Relaxed structures: CeO2

Shear strain was applied to CeO2 between [110] and [001]. The strain is the decrease of the right angle between them, in hundredths of a radian. Only the atoms relaxed in the strained cells.

CeO2 (Fm-3m), relaxed in RPBE (GPAW):
{"group": "Fm-3m", "cell": {"a": 5.512}, "sites": [["Ce", "4a", 0, 0, 0], ["O", "8c", 0.25, 0.25, 0.25]]}

CeO2 (Fm-3m), +1.5% shear strain between [110] and [001], relaxed in PBE (VASP):
{"group": "C2/m", "cell": {"a": 6.644, "b": 3.863, "c": 3.864, "beta": 124.69}, "sites": [["Ce", "2a", 0, 0, 0], ["O", "4i", 0.25, 0.5, 0.2503]]}

CeO2 (Fm-3m), +1.5% shear strain between [110] and [001], relaxed in RPBE (GPAW):
{"group": "C2/m", "cell": {"a": 6.703, "b": 3.897, "c": 3.898, "beta": 124.69}, "sites": [["Ce", "2a", 0, 0, 0], ["O", "4i", 0.25, 0.5, 0.2502]]}

CeO2 (Fm-3m), +1.5% shear strain between [110] and [001], relaxed in r2SCAN (VASP):
{"group": "C2/m", "cell": {"a": 6.61, "b": 3.844, "c": 3.844, "beta": 124.69}, "sites": [["Ce", "2a", 0, 0, 0], ["O", "4i", 0.25, 0.5, 0.2504]]}

CeO2 (Fm-3m), +3% shear strain between [110] and [001], relaxed in PBE (VASP):
{"group": "C2/m", "cell": {"a": 6.597, "b": 3.863, "c": 3.864, "beta": 124.11}, "sites": [["Ce", "2a", 0, 0, 0], ["O", "4i", 0.2499, 0.5, 0.2506]]}

CeO2 (Fm-3m), +3% shear strain between [110] and [001], relaxed in RPBE (GPAW):
{"group": "C2/m", "cell": {"a": 6.655, "b": 3.897, "c": 3.898, "beta": 124.11}, "sites": [["Ce", "2a", 0, 0, 0], ["O", "4i", 0.2499, 0.5, 0.2503]]}

CeO2 (Fm-3m), +3% shear strain between [110] and [001], relaxed in r2SCAN (VASP):
{"group": "C2/m", "cell": {"a": 6.563, "b": 3.844, "c": 3.844, "beta": 124.11}, "sites": [["Ce", "2a", 0, 0, 0], ["O", "4i", 0.2499, 0.5, 0.2508]]}

CeO2 (Fm-3m), +4.5% shear strain between [110] and [001], relaxed in PBE (VASP):
{"group": "C2/m", "cell": {"a": 6.55, "b": 3.863, "c": 3.864, "beta": 123.54}, "sites": [["Ce", "2a", 0, 0, 0], ["O", "4i", 0.2497, 0.5, 0.2509]]}

CeO2 (Fm-3m), +4.5% shear strain between [110] and [001], relaxed in RPBE (GPAW):
{"group": "C2/m", "cell": {"a": 6.608, "b": 3.897, "c": 3.898, "beta": 123.54}, "sites": [["Ce", "2a", 0, 0, 0], ["O", "4i", 0.2498, 0.5, 0.2503]]}

CeO2 (Fm-3m), +4.5% shear strain between [110] and [001], relaxed in r2SCAN (VASP):
{"group": "C2/m", "cell": {"a": 6.516, "b": 3.844, "c": 3.844, "beta": 123.54}, "sites": [["Ce", "2a", 0, 0, 0], ["O", "4i", 0.2497, 0.5, 0.2512]]}
